K2SnGeBr6 (R3)

This crystal was built from Ag2SnGeBr6 (R3) by replacing Ag by K.

Method
Structure relaxed by PBEsol in our DFT code. Also run on that structure: the hybrid HSE06 (VASP). Relaxed separately: the machine-learned potential MACE-MPA-0+D3(BJ).

Computing times, on virtual CPUs of a shared AMD EPYC server
Method | k-points | One run
PBEsol (our DFT code) | 4×4×4 | 29 s on 1 CPU
SCAN+rVV10 (VASP) | 4×4×4 | not given
r2SCAN (our DFT code) | 4×4×4 | 44 s on 1 CPU
HSE06 (VASP) | 2×2×2 | not given
Hartree-Fock (our DFT code) | 2×2×2 | 88 s on 1 CPU
MACE-MPA-0+D3(BJ) | n/a | under 1 s on 1 CPU
One run is the wall time to compute the 10-atom cell from scratch, at fixed geometry with those k-points, plus any analysis of its bands, orbitals and charges, which differs between methods.

A machine-learned potential finds that this structure, once disturbed, distorts and gains at least 10 meV per atom. The formation energy's elemental references include the Br2 molecule. A review of the runs doubts the band gap and volume per atom from r2SCAN (our DFT code), as this method may have relaxed the cell to another structure than the given one.

Structure
data_K2SnGeBr6
_symmetry_space_group_name_H-M 'R3'
_symmetry_Int_Tables_number 146
_cell_length_a 7.758
_cell_length_b 7.758
_cell_length_c 19.415
_cell_angle_alpha 90
_cell_angle_beta 90
_cell_angle_gamma 120
loop_
_atom_site_label
_atom_site_fract_x
_atom_site_fract_y
_atom_site_fract_z
Ge1 0 0 0.6897
Br1 0.335 0.0818 0.1009
Br2 0.2621 0.3515 0.2716
K1 0 0 0.9731
K2 0 0 0.4721
Sn1 0 0 0.1906

Stability
At 0 K, PBEsol finds a vibration that is very soft or unstable, though r2SCAN in our DFT code finds no imaginary vibration at the zone centre.

Properties
Property | Method and value
Band gap (eV) | PBEsol gives 0.97, HSE06 gives 1.55
Formation energy (eV/atom) | PBEsol gives −1.237, MACE-MPA-0+D3(BJ) gives −1.392
Volume per atom (Å³) | PBEsol gives 33.73, MACE-MPA-0+D3(BJ) gives 34.22
Bulk modulus (GPa) | MACE-MPA-0+D3(BJ) gives 20

In PBEsol the gap is direct; the valence edge is mainly Br p; the conduction edge is mainly Sn p and Ge p. Hartree-Fock typically makes a semiconductor's gap 5.9 eV too wide. Hartree-Fock in our DFT code disagrees on the band gap, giving 6.42 eV. r2SCAN in our DFT code disagrees on the band gap, giving 2.64 eV.